Relaxed structures: PdAl

Biaxial strain was applied to PdAl in the (001) plane. Positive strain is tensile. The atoms and the rest of the lattice relaxed, so that the only stress is the imposed one.

PdAl (Pm-3m), -1.2% biaxial strain in the (001) plane, relaxed in r2SCAN (our DFT code) (doubtful: the k-mesh, or the interpolation on it, may be too coarse):
{"group": "P4/mmm", "cell": {"a": 3.015, "c": 3.111}, "sites": [["Al", "1d", 0.5, 0.5, 0.5], ["Pd", "1a", 0, 0, 0]]}

PdAl (Pm-3m), -1.2% biaxial strain in the (001) plane, relaxed in PBEsol (our DFT code) (doubtful: the k-mesh, or the interpolation on it, may be too coarse):
{"group": "P4/mmm", "cell": {"a": 3.006, "c": 3.102}, "sites": [["Al", "1d", 0.5, 0.5, 0.5], ["Pd", "1a", 0, 0, 0]]}

PdAl (Pm-3m), -1.2% biaxial strain in the (001) plane, relaxed in SG4 (VASP) (doubtful: the k-mesh, or the interpolation on it, may be too coarse):
{"group": "P4/mmm", "cell": {"a": 3.006, "c": 3.102}, "sites": [["Al", "1d", 0.5, 0.5, 0.5], ["Pd", "1a", 0, 0, 0]]}

PdAl (Pm-3m), -1.2% biaxial strain in the (001) plane, relaxed in LDA (VASP) (doubtful: the k-mesh, or the interpolation on it, may be too coarse):
{"group": "P4/mmm", "cell": {"a": 2.986, "c": 3.082}, "sites": [["Al", "1d", 0.5, 0.5, 0.5], ["Pd", "1a", 0, 0, 0]]}

PdAl (Pm-3m), -1.2% biaxial strain in the (001) plane, relaxed in r2SCAN+rVV10 (our DFT code) (doubtful: the k-mesh, or the interpolation on it, may be too coarse):
{"group": "P4/mmm", "cell": {"a": 3.008, "c": 3.104}, "sites": [["Al", "1d", 0.5, 0.5, 0.5], ["Pd", "1a", 0, 0, 0]]}

PdAl (Pm-3m), -1.2% biaxial strain in the (001) plane, relaxed in HSE06 (our DFT code) (doubtful: the k-mesh, or the interpolation on it, may be too coarse):
{"group": "P4/mmm", "cell": {"a": 3.015, "c": 3.111}, "sites": [["Al", "1d", 0.5, 0.5, 0.5], ["Pd", "1a", 0, 0, 0]]}

PdAl (Pm-3m), -1.2% biaxial strain in the (001) plane, relaxed in HISS (our DFT code) (doubtful: the k-mesh, or the interpolation on it, may be too coarse):
{"group": "P4/mmm", "cell": {"a": 3.009, "c": 3.107}, "sites": [["Al", "1d", 0.5, 0.5, 0.5], ["Pd", "1a", 0, 0, 0]]}

PdAl (Pm-3m), +1.2% biaxial strain in the (001) plane, relaxed in r2SCAN (our DFT code) (doubtful: the k-mesh, or the interpolation on it, may be too coarse):
{"group": "P4/mmm", "cell": {"a": 3.088, "c": 2.994}, "sites": [["Al", "1d", 0.5, 0.5, 0.5], ["Pd", "1a", 0, 0, 0]]}

PdAl (Pm-3m), +1.2% biaxial strain in the (001) plane, relaxed in PBEsol (our DFT code) (doubtful: the k-mesh, or the interpolation on it, may be too coarse):
{"group": "P4/mmm", "cell": {"a": 3.079, "c": 2.985}, "sites": [["Al", "1d", 0.5, 0.5, 0.5], ["Pd", "1a", 0, 0, 0]]}

PdAl (Pm-3m), +1.2% biaxial strain in the (001) plane, relaxed in SG4 (VASP) (doubtful: the k-mesh, or the interpolation on it, may be too coarse):
{"group": "P4/mmm", "cell": {"a": 3.079, "c": 2.985}, "sites": [["Al", "1d", 0.5, 0.5, 0.5], ["Pd", "1a", 0, 0, 0]]}

PdAl (Pm-3m), +1.2% biaxial strain in the (001) plane, relaxed in LDA (VASP) (doubtful: the k-mesh, or the interpolation on it, may be too coarse):
{"group": "P4/mmm", "cell": {"a": 3.059, "c": 2.964}, "sites": [["Al", "1d", 0.5, 0.5, 0.5], ["Pd", "1a", 0, 0, 0]]}

PdAl (Pm-3m), +1.2% biaxial strain in the (001) plane, relaxed in r2SCAN+rVV10 (our DFT code) (doubtful: the k-mesh, or the interpolation on it, may be too coarse):
{"group": "P4/mmm", "cell": {"a": 3.081, "c": 2.987}, "sites": [["Al", "1d", 0.5, 0.5, 0.5], ["Pd", "1a", 0, 0, 0]]}

PdAl (Pm-3m), +1.2% biaxial strain in the (001) plane, relaxed in HSE06 (our DFT code) (doubtful: the k-mesh, or the interpolation on it, may be too coarse):
{"group": "P4/mmm", "cell": {"a": 3.088, "c": 3.013}, "sites": [["Al", "1d", 0.5, 0.5, 0.5], ["Pd", "1a", 0, 0, 0]]}

PdAl (Pm-3m), +1.2% biaxial strain in the (001) plane, relaxed in HISS (our DFT code) (doubtful: the k-mesh, or the interpolation on it, may be too coarse):
{"group": "P4/mmm", "cell": {"a": 3.083, "c": 3.009}, "sites": [["Al", "1d", 0.5, 0.5, 0.5], ["Pd", "1a", 0, 0, 0]]}

PdAl (Pm-3m), +2.4% biaxial strain in the (001) plane, relaxed in r2SCAN (our DFT code) (doubtful: the k-mesh, or the interpolation on it, may be too coarse):
{"group": "P4/mmm", "cell": {"a": 3.125, "c": 2.958}, "sites": [["Al", "1d", 0.5, 0.5, 0.5], ["Pd", "1a", 0, 0, 0]]}

PdAl (Pm-3m), +2.4% biaxial strain in the (001) plane, relaxed in PBEsol (our DFT code) (doubtful: the k-mesh, or the interpolation on it, may be too coarse):
{"group": "P4/mmm", "cell": {"a": 3.116, "c": 2.946}, "sites": [["Al", "1d", 0.5, 0.5, 0.5], ["Pd", "1a", 0, 0, 0]]}

PdAl (Pm-3m), +2.4% biaxial strain in the (001) plane, relaxed in SG4 (VASP) (doubtful: the k-mesh, or the interpolation on it, may be too coarse):
{"group": "P4/mmm", "cell": {"a": 3.116, "c": 2.946}, "sites": [["Al", "1d", 0.5, 0.5, 0.5], ["Pd", "1a", 0, 0, 0]]}

PdAl (Pm-3m), +2.4% biaxial strain in the (001) plane, relaxed in LDA (VASP) (doubtful: the k-mesh, or the interpolation on it, may be too coarse):
{"group": "P4/mmm", "cell": {"a": 3.095, "c": 2.925}, "sites": [["Al", "1d", 0.5, 0.5, 0.5], ["Pd", "1a", 0, 0, 0]]}

PdAl (Pm-3m), +2.4% biaxial strain in the (001) plane, relaxed in r2SCAN+rVV10 (our DFT code) (doubtful: the k-mesh, or the interpolation on it, may be too coarse):
{"group": "P4/mmm", "cell": {"a": 3.118, "c": 2.951}, "sites": [["Al", "1d", 0.5, 0.5, 0.5], ["Pd", "1a", 0, 0, 0]]}

PdAl (Pm-3m), +2.4% biaxial strain in the (001) plane, relaxed in HSE06 (our DFT code) (doubtful: the k-mesh, or the interpolation on it, may be too coarse):
{"group": "P4/mmm", "cell": {"a": 3.124, "c": 2.974}, "sites": [["Al", "1d", 0.5, 0.5, 0.5], ["Pd", "1a", 0, 0, 0]]}

PdAl (Pm-3m), +2.4% biaxial strain in the (001) plane, relaxed in HISS (our DFT code) (doubtful: the k-mesh, or the interpolation on it, may be too coarse):
{"group": "P4/mmm", "cell": {"a": 3.119, "c": 2.972}, "sites": [["Al", "1d", 0.5, 0.5, 0.5], ["Pd", "1a", 0, 0, 0]]}

PdAl (Pm-3m), +2.4% biaxial strain in the (001) plane, other dimensions held, relaxed in r2SCAN (our DFT code):
{"group": "P4/mmm", "cell": {"a": 3.125, "c": 3.052}, "sites": [["Al", "1d", 0.5, 0.5, 0.5], ["Pd", "1a", 0, 0, 0]]}

PdAl (Pm-3m), +2.4% biaxial strain in the (001) plane, other dimensions held, relaxed in PBEsol (our DFT code):
{"group": "P4/mmm", "cell": {"a": 3.116, "c": 3.043}, "sites": [["Al", "1d", 0.5, 0.5, 0.5], ["Pd", "1a", 0, 0, 0]]}

PdAl (Pm-3m), +2.4% biaxial strain in the (001) plane, other dimensions held, relaxed in SG4 (VASP):
{"group": "P4/mmm", "cell": {"a": 3.116, "c": 3.043}, "sites": [["Al", "1d", 0.5, 0.5, 0.5], ["Pd", "1a", 0, 0, 0]]}

PdAl (Pm-3m), +2.4% biaxial strain in the (001) plane, other dimensions held, relaxed in LDA (VASP):
{"group": "P4/mmm", "cell": {"a": 3.095, "c": 3.022}, "sites": [["Al", "1d", 0.5, 0.5, 0.5], ["Pd", "1a", 0, 0, 0]]}

PdAl (Pm-3m), +2.4% biaxial strain in the (001) plane, other dimensions held, relaxed in r2SCAN+rVV10 (our DFT code):
{"group": "P4/mmm", "cell": {"a": 3.118, "c": 3.045}, "sites": [["Al", "1d", 0.5, 0.5, 0.5], ["Pd", "1a", 0, 0, 0]]}

PdAl (Pm-3m), +2.4% biaxial strain in the (001) plane, other dimensions held, relaxed in HSE06 (our DFT code):
{"group": "P4/mmm", "cell": {"a": 3.124, "c": 3.051}, "sites": [["Al", "1d", 0.5, 0.5, 0.5], ["Pd", "1a", 0, 0, 0]]}

PdAl (Pm-3m), +2.4% biaxial strain in the (001) plane, other dimensions held, relaxed in HISS (our DFT code):
{"group": "P4/mmm", "cell": {"a": 3.119, "c": 3.046}, "sites": [["Al", "1d", 0.5, 0.5, 0.5], ["Pd", "1a", 0, 0, 0]]}
